Relaxed structures: InGa3P2As2

In InGa3P2As2, every Ga atom was replaced by B, Al or Sb. Each began in the structure of InGa3P2As2, and the atoms and the lattice relaxed within its symmetry.

InGa3P2As2 (Cm), relaxed in PBEsol (our DFT code):
{"group": "Cm", "cell": {"a": 13.252, "b": 3.995, "c": 6.94, "beta": 99.92}, "sites": [["As", "2a", 0.1843, 0, 0.0611], ["As", "2a", 0.1978, 0.5, 0.5659], ["Ga", "2a", 0.2512, 0.5, 0.2452], ["Ga", "2a", 0.2559, 0, 0.7572], ["Ga", "2a", 0.4957, 0.5, 0.999], ["In", "2a", 0.4973, 0, 0.4995], ["P", "2a", 0.4313, 0.5, 0.2945], ["P", "2a", 0.4365, 0, 0.8273]]}

InGa3P2As2 (Cm), relaxed in GAM (VASP):
{"group": "Cm", "cell": {"a": 13.545, "b": 4.081, "c": 7.085, "beta": 99.93}, "sites": [["As", "2a", 0.1846, 0, 0.061], ["As", "2a", 0.1971, 0.5, 0.5658], ["Ga", "2a", 0.2524, 0.5, 0.2459], ["Ga", "2a", 0.2573, 0, 0.757], ["Ga", "2a", 0.4942, 0.5, 0.9997], ["In", "2a", 0.4962, 0, 0.4983], ["P", "2a", 0.4316, 0.5, 0.2963], ["P", "2a", 0.4366, 0, 0.826]]}

InGa3P2As2 (Cm), relaxed in HSE06 (our DFT code):
{"group": "Cm", "cell": {"a": 13.31, "b": 4.013, "c": 6.969, "beta": 99.92}, "sites": [["As", "2a", 0.1844, 0, 0.0612], ["As", "2a", 0.1975, 0.5, 0.5659], ["Ga", "2a", 0.2513, 0.5, 0.2454], ["Ga", "2a", 0.2559, 0, 0.7569], ["Ga", "2a", 0.4957, 0.5, 0.9992], ["In", "2a", 0.4973, 0, 0.4994], ["P", "2a", 0.4314, 0.5, 0.2951], ["P", "2a", 0.4365, 0, 0.8268]]}

InB3P2As2 (Cm), relaxed in GAM (VASP):
{"group": "Cm", "cell": {"a": 11.753, "b": 3.49, "c": 6.249, "beta": 99.09}, "sites": [["As", "2a", 0.1795, 0, 0.0617], ["As", "2a", 0.219, 0.5, 0.574], ["B", "2a", 0.2493, 0.5, 0.2371], ["B", "2a", 0.2639, 0, 0.7675], ["B", "2a", 0.4907, 0.5, 0], ["In", "2a", 0.4987, 0, 0.5013], ["P", "2a", 0.4165, 0.5, 0.2554], ["P", "2a", 0.4325, 0, 0.8529]]}

InB3P2As2 (Cm), relaxed in r2SCAN (our DFT code):
{"group": "Cm", "cell": {"a": 11.709, "b": 3.487, "c": 6.249, "beta": 99.07}, "sites": [["As", "2a", 0.1785, 0, 0.0616], ["As", "2a", 0.2189, 0.5, 0.5737], ["B", "2a", 0.249, 0.5, 0.236], ["B", "2a", 0.2632, 0, 0.7676], ["B", "2a", 0.4906, 0.5, 0.0004], ["In", "2a", 0.0002, 0.5, 0.5024], ["P", "2a", 0.4171, 0.5, 0.2567], ["P", "2a", 0.4325, 0, 0.8516]]}

InB3P2As2 (Cm), relaxed in HSE06 (our DFT code):
{"group": "Cm", "cell": {"a": 11.675, "b": 3.476, "c": 6.227, "beta": 99.06}, "sites": [["As", "2a", 0.1785, 0, 0.0615], ["As", "2a", 0.2193, 0.5, 0.5738], ["B", "2a", 0.2486, 0.5, 0.2361], ["B", "2a", 0.2629, 0, 0.7681], ["B", "2a", 0.491, 0.5, 0.9999], ["In", "2a", 0.0002, 0.5, 0.5024], ["P", "2a", 0.417, 0.5, 0.2563], ["P", "2a", 0.4325, 0, 0.852]]}

InAl3P2As2 (Cm), relaxed in PBEsol (our DFT code):
{"group": "Cm", "cell": {"a": 13.28, "b": 4.01, "c": 6.947, "beta": 100.02}, "sites": [["Al", "2a", 0.2511, 0.5, 0.2453], ["Al", "2a", 0.2554, 0, 0.757], ["Al", "2a", 0.4959, 0.5, 0.9986], ["As", "2a", 0.1842, 0, 0.0612], ["As", "2a", 0.1979, 0.5, 0.566], ["In", "2a", 0.4975, 0, 0.4996], ["P", "2a", 0.4314, 0.5, 0.2947], ["P", "2a", 0.4365, 0, 0.8277]]}

InAl3P2As2 (Cm), relaxed in GAM (VASP):
{"group": "Cm", "cell": {"a": 13.432, "b": 4.05, "c": 7.025, "beta": 99.97}, "sites": [["Al", "2a", 0.2523, 0.5, 0.2452], ["Al", "2a", 0.2575, 0, 0.7579], ["Al", "2a", 0.494, 0.5, 0.999], ["As", "2a", 0.1838, 0, 0.0609], ["As", "2a", 0.1989, 0.5, 0.5664], ["In", "2a", 0.4966, 0, 0.4986], ["P", "2a", 0.4306, 0.5, 0.2934], ["P", "2a", 0.4364, 0, 0.8287]]}

InSb3P2As2 (Cm), unstable to distortion according to a learned potential, relaxed in r2SCAN (our DFT code) (doubtful: it relaxed to a cell whose proportions differ from the given one's by over 8%):
{"group": "Cm", "cell": {"a": 18.105, "b": 3.931, "c": 6.738, "beta": 103.03}, "sites": [["As", "2a", 0.1689, 0.5, 0.4555], ["As", "2a", 0.1825, 0, 0.9381], ["In", "2a", 0.4957, 0, 0.4712], ["P", "2a", 0.4295, 0, 0.0936], ["P", "2a", 0.4464, 0.5, 0.6303], ["Sb", "2a", 0.0088, 0, 0.0025], ["Sb", "2a", 0.2512, 0, 0.333], ["Sb", "2a", 0.2671, 0.5, 0.8258]]}

InSb3P2As2 (Cm), held on the lattice of InGa3P2As2, relaxed in PBEsol (our DFT code):
{"group": "Cm", "cell": {"a": 13.25, "b": 3.996, "c": 6.938, "beta": 99.94}, "sites": [["As", "2a", 0.1533, 0.5, 0.5448], ["As", "2a", 0.1578, 0, 0.0673], ["In", "2a", 0.4301, 0, 0.4821], ["P", "2a", 0.0267, 0, 0.3192], ["P", "2a", 0.0312, 0.5, 0.8604], ["Sb", "2a", 0.2595, 0, 0.7427], ["Sb", "2a", 0.269, 0.5, 0.268], ["Sb", "2a", 0.4224, 0.5, 0.9656]]}

InSb3P2As2 (Cm), held on the lattice of InGa3P2As2, relaxed in GAM (VASP):
{"group": "Cm", "cell": {"a": 13.545, "b": 4.082, "c": 7.083, "beta": 99.94}, "sites": [["As", "2a", 0.1545, 0, 0.1059], ["As", "2a", 0.16, 0.5, 0.5635], ["In", "2a", 0.4425, 0, 0.4752], ["P", "2a", 0.0183, 0, 0.2802], ["P", "2a", 0.0221, 0.5, 0.8542], ["Sb", "2a", 0.2612, 0, 0.7377], ["Sb", "2a", 0.2648, 0.5, 0.2877], ["Sb", "2a", 0.4266, 0.5, 0.9456]]}

InSb3P2As2 (Cm), held on the lattice of InGa3P2As2, relaxed in r2SCAN (our DFT code):
{"group": "Cm", "cell": {"a": 13.285, "b": 4.005, "c": 6.958, "beta": 99.92}, "sites": [["As", "2a", 0.1567, 0.5, 0.55], ["As", "2a", 0.1594, 0, 0.0772], ["In", "2a", 0.4347, 0, 0.4812], ["P", "2a", 0.0225, 0, 0.3062], ["P", "2a", 0.0278, 0.5, 0.8612], ["Sb", "2a", 0.2593, 0, 0.7411], ["Sb", "2a", 0.2682, 0.5, 0.273], ["Sb", "2a", 0.4214, 0.5, 0.9601]]}

InSb3P2As2 (Cm), held on the lattice of InGa3P2As2, relaxed in HSE06 (our DFT code):
{"group": "Cm", "cell": {"a": 13.309, "b": 4.013, "c": 6.968, "beta": 99.94}, "sites": [["As", "2a", 0.1574, 0.5, 0.5515], ["As", "2a", 0.1587, 0, 0.0835], ["In", "2a", 0.4374, 0, 0.4826], ["P", "2a", 0.0204, 0, 0.3004], ["P", "2a", 0.0278, 0.5, 0.8624], ["Sb", "2a", 0.2593, 0, 0.7387], ["Sb", "2a", 0.267, 0.5, 0.2753], ["Sb", "2a", 0.422, 0.5, 0.9556]]}
